Relaxed structures: CaGa2Al

One point defect at a time was put into CaGa2Al: Ga-on-Al antisite; Ca-on-Ga antisite (4-fold site); Ga interstitial. The perfect cell has 32 atoms. Its lattice was held, and the atoms relaxed.

CaGa2Al (Pnma), relaxed in PBEsol:
{"group": "Pnma", "cell": {"a": 7.275, "b": 4.076, "c": 11.152}, "sites": [["Al", "4c", 0.1423, 0.25, 0.4427], ["Ca", "4c", 0.1373, 0.25, 0.1409], ["Ga", "4c", 0.0343, 0.25, 0.6623], ["Ga", "4c", 0.1814, 0.25, 0.8614]]}

A neutral Ga-on-Al antisite in CaGa2Al (Pnma), 32-atom cell, relaxed in r2SCAN:
32
Lattice="0 -8.1964 0 7.3436 -4.0982 0 0 4.0982 11.2059" pbc="T T T"
Al 2.599 -9.204 0.665
Al 2.599 -5.14 0.665
Ca 6.364 -9.224 1.554
Ga 1.366 -7.172 1.607
Ca 6.364 -5.12 1.554
Ga 1.372 -3.074 1.586
Ga 3.938 -7.172 1.805
Ga 3.937 -3.074 1.757
Ga 0.281 -3.074 3.807
Ga 0.266 1.025 3.81
Ga 5.054 -7.172 4.012
Ca 2.699 -5.124 4.043
Ga 5.045 -3.074 3.982
Ca 2.699 -1.023 4.043
Al 6.302 -9.221 4.938
Al 6.302 -5.123 4.938
Al 1.053 -3.074 6.268
Al 1.035 1.025 6.267
Ca 4.65 -7.172 7.18
Ga 2.299 -5.131 7.203
Ca 4.639 -3.074 7.152
Ga 2.299 -1.017 7.203
Ga 7.072 -9.216 7.396
Ga 7.072 -5.128 7.396
Ga 3.397 -5.132 9.428
Ga 3.397 -1.016 9.428
Ga 5.967 -5.101 9.608
Ca 0.975 -3.074 9.645
Ga 5.967 -1.046 9.608
Ca 0.973 1.025 9.649
Ga 4.817 1.025 10.544
Al 4.701 -3.074 10.556

A neutral Ga-on-Al antisite in CaGa2Al (Pnma), 32-atom cell, relaxed in PBEsol:
32
Lattice="0 -8.1524 0 7.2745 -4.0762 0 0 4.0762 11.1516" pbc="T T T"
Al 2.571 -9.157 0.642
Al 2.571 -5.11 0.642
Ga 1.311 -3.057 1.539
Ca 6.268 -9.173 1.566
Ga 1.306 -7.133 1.557
Ca 6.268 -5.093 1.566
Ga 3.878 -7.133 1.817
Ga 3.876 -3.057 1.771
Ga 0.255 -3.057 3.767
Ga 0.242 1.019 3.769
Ga 4.96 -7.133 4.033
Ca 2.638 -5.096 4.004
Ga 4.951 -3.057 4.002
Ca 2.638 -1.018 4.004
Al 6.236 -9.172 4.934
Al 6.236 -5.094 4.934
Al 1.051 -3.057 6.218
Al 1.03 1.019 6.217
Ga 2.324 -5.104 7.128
Ca 4.631 -3.057 7.136
Ga 2.324 -1.011 7.128
Ca 4.643 -7.133 7.161
Ga 7.027 -9.166 7.382
Ga 7.027 -5.101 7.382
Ga 3.389 -5.107 9.36
Ga 3.389 -1.007 9.36
Ga 5.96 -5.075 9.604
Ca 1.005 -3.057 9.58
Ga 5.96 -1.039 9.604
Ca 1.001 1.019 9.582
Al 4.66 -3.057 10.522
Ga 4.768 1.019 10.513

A neutral Ca-on-Ga antisite (4-fold site) in CaGa2Al (Pnma), 32-atom cell, relaxed in r2SCAN:
32
Lattice="0 -8.1964 0 7.3436 -4.0982 0 0 4.0982 11.2059" pbc="T T T"
Al 2.619 -9.215 0.594
Al 2.619 -5.128 0.594
Ga 1.302 -7.172 1.443
Ga 1.276 -3.074 1.531
Ca 6.287 -9.212 1.587
Ca 6.287 -5.132 1.587
Ga 3.871 -7.172 1.842
Ga 3.872 -3.074 1.779
Ga 0.296 1.025 3.68
Ga 7.327 -7.172 3.85
Ca 2.374 -4.89 3.821
Ca 2.374 -1.258 3.821
Ga 5.001 -3.074 3.997
Ca 4.412 -7.172 4.672
Al 6.513 -9.364 4.948
Al 6.513 -4.98 4.948
Al 1.057 1.025 6.162
Al 1.13 -3.074 6.252
Ga 2.498 -5.199 7.033
Ga 2.498 -0.949 7.033
Ca 4.731 -3.074 7.116
Ga 7.229 -9.248 7.431
Ga 7.229 -5.096 7.431
Ca 4.973 -7.172 7.655
Ga 3.459 -5.121 9.356
Ga 3.459 -1.026 9.356
Ca 1.046 -3.074 9.601
Ca 1.068 1.025 9.63
Ga 6.047 -5.082 9.682
Ga 6.047 -1.065 9.682
Al 4.697 -3.074 10.577
Al 4.731 1.025 10.605

A neutral Ca-on-Ga antisite (4-fold site) in CaGa2Al (Pnma), 32-atom cell, relaxed in PBEsol:
32
Lattice="0 -8.1524 0 7.2745 -4.0762 0 0 4.0762 11.1516" pbc="T T T"
Al 2.573 -9.17 0.563
Al 2.573 -5.096 0.563
Ga 1.228 -7.133 1.4
Ga 1.191 -3.057 1.489
Ca 6.166 -9.167 1.614
Ca 6.166 -5.1 1.614
Ga 3.795 -3.057 1.786
Ga 3.806 -7.133 1.852
Ga 0.231 1.019 3.646
Ga 7.188 -7.133 3.831
Ca 2.288 -4.867 3.768
Ca 2.288 -1.247 3.768
Ga 4.871 -3.057 4.031
Ca 4.252 -7.133 4.698
Al 6.391 -9.299 4.967
Al 6.391 -4.967 4.967
Al 1.04 1.019 6.099
Al 1.162 -3.057 6.201
Ga 2.564 -5.202 6.929
Ga 2.564 -0.912 6.929
Ca 4.744 -3.057 7.128
Ga 7.23 -9.205 7.424
Ga 7.23 -5.061 7.424
Ca 5.051 -7.133 7.62
Ga 3.471 -5.102 9.279
Ga 3.471 -1.012 9.279
Ca 1.112 -3.057 9.523
Ca 1.118 1.019 9.561
Ga 6.063 -5.055 9.681
Ga 6.063 -1.059 9.681
Al 4.673 -3.057 10.543
Al 4.713 1.019 10.57

A neutral Ga interstitial in CaGa2Al (Pnma), 32-atom cell, relaxed in r2SCAN:
33
Lattice="0 -8.1964 0 7.3436 -4.0982 0 0 4.0982 11.2059" pbc="T T T"
Al 2.624 -9.2 0.625
Al 2.624 -5.125 0.625
Ga 1.318 -7.163 1.537
Ga 1.362 -3.064 1.526
Ca 6.348 -9.211 1.572
Ca 6.348 -5.114 1.572
Ga 3.921 -3.064 1.748
Ga 3.931 -7.163 1.781
Ga 0.253 -3.064 3.729
Ca 2.624 -5.254 3.845
Ca 2.624 -0.875 3.845
Ga 0.234 1.034 3.829
Ga 5.001 -7.163 4.033
Ga 4.957 -3.064 4.006
Al 6.317 -9.2 4.926
Al 6.317 -5.125 4.926
Ga 2.956 -3.064 5.635
Al 1.163 1.034 6.232
Al 0.561 -3.064 6.299
Ca 4.644 -7.163 7.174
Ga 2.363 -5.033 7.161
Ga 2.363 -1.096 7.161
Ga 7.135 -9.255 7.431
Ga 7.135 -5.07 7.431
Ca 5.017 -3.064 7.504
Ga 3.459 -5.095 9.402
Ga 3.459 -1.034 9.402
Ca 1.006 -3.064 9.648
Ca 1.047 1.034 9.65
Ga 6.038 -5.118 9.676
Ga 6.038 -1.011 9.676
Al 4.758 1.034 10.534
Al 4.746 -3.064 10.592

A neutral Ga interstitial in CaGa2Al (Pnma), 32-atom cell, relaxed in PBEsol:
33
Lattice="0 -8.1524 0 7.2745 -4.0762 0 0 4.0762 11.1516" pbc="T T T"
Al 2.577 -9.147 0.601
Al 2.577 -5.101 0.601
Ga 1.252 -7.124 1.495
Ga 1.291 -3.048 1.483
Ca 6.243 -9.163 1.592
Ca 6.244 -5.086 1.592
Ga 3.85 -3.048 1.738
Ga 3.865 -7.124 1.796
Ga 0.221 -3.048 3.7
Ca 2.556 -5.212 3.807
Ca 2.556 -0.884 3.807
Ga 0.214 1.028 3.79
Ga 4.906 -3.048 3.965
Ga 4.899 -7.124 4.059
Al 6.232 -9.154 4.933
Al 6.232 -5.094 4.933
Ga 2.966 -3.048 5.587
Al 1.171 1.028 6.181
Al 0.566 -3.048 6.258
Ga 2.383 -5.009 7.097
Ga 2.383 -1.087 7.097
Ca 4.64 -7.124 7.172
Ga 7.092 -9.213 7.419
Ga 7.092 -5.035 7.419
Ca 4.987 -3.048 7.488
Ga 3.455 -5.068 9.341
Ga 3.455 -1.028 9.341
Ca 1.037 -3.048 9.574
Ca 1.086 1.028 9.573
Ga 6.038 -5.083 9.672
Ga 6.037 -1.013 9.672
Al 4.737 1.028 10.496
Al 4.713 -3.048 10.564
